Tetragonal Sc5AgSe8 from first principles

This crystal was modelled from La5AgSe8 (I-4) by replacing La by Sc.

The geometry is from HSE06 (VASP, 450 eV cutoff) under symmetry constraints. Values from r2SCAN (VASP) and the machine-learned potential PET-MAD-S 1.6 follow a separate relaxation.

Computing times, on virtual CPUs of a shared Intel Xeon server
Method | k-points | One run
HSE06 (VASP) | 2×2×2 | 7.4 min on 8 CPUs
r2SCAN (VASP) | 4×4×4 | 1.7 min on 6 CPUs
mBJ (VASP) | 4×4×4 | 36 min on 1 CPU
SCAN0 (VASP) | 2×2×2 | 5.5 min on 16 CPUs
PET-MAD-S 1.6 | n/a | under 1 s on 1 CPU
One run is the wall time to compute the 14-atom cell from scratch, at fixed geometry with those k-points, plus any analysis of its bands, orbitals and charges, which differs between methods. Semilocal runs correct the energies, forces and stresses of HSE06 (VASP) and SCAN0 (VASP) for a coarse k-mesh, and a single run's time leaves them out.

An atom moved by 1.0 Å as the cell relaxed, so its bonds may not be those that it was built with. A machine-learned potential finds that this structure, once disturbed, distorts and gains at least 27 meV per atom. The HSE06 k-mesh is coarse, which can put its gap about 0.05 eV off.

Tetragonal, I-4 (No. 82), with a = 9.187 Å, c = 7.813 Å
Se 8g (0.055, 0.723, 0.108), 8g (0.235, 0.047, 0.361)
Ag 2a (0, 0, 0)
Sc 2d (1/2, 0, 1/4), 8g (0.233, 0.264, 0.123)

At 0 K, PET-MAD-S 1.6 finds it unstable, with imaginary vibration at the zone centre (down to 79i cm⁻¹).

Band gap (eV): HSE06 gives 1.51, r2SCAN gives 0.88
Formation energy (eV/atom): HSE06 gives −1.698, r2SCAN gives −1.702, PET-MAD-S 1.6 gives −1.712
Volume per atom (Å³): HSE06 gives 23.55, r2SCAN gives 23.66, PET-MAD-S 1.6 gives 23.67
Harmonic-mean electron mass (m_e): HSE06 gives 0.944, r2SCAN gives 1.057

In HSE06 the gap is direct; the valence edge is mainly Se p and Ag d; the conduction edge is mainly Sc d. SCAN0 typically makes a semiconductor's gap 0.7 eV too wide. The hybrid SCAN0 in the program VASP disagrees on the band gap, giving 2.32 eV. PBEsol in the program GPAW has no result, as it didn't converge within the allowed steps.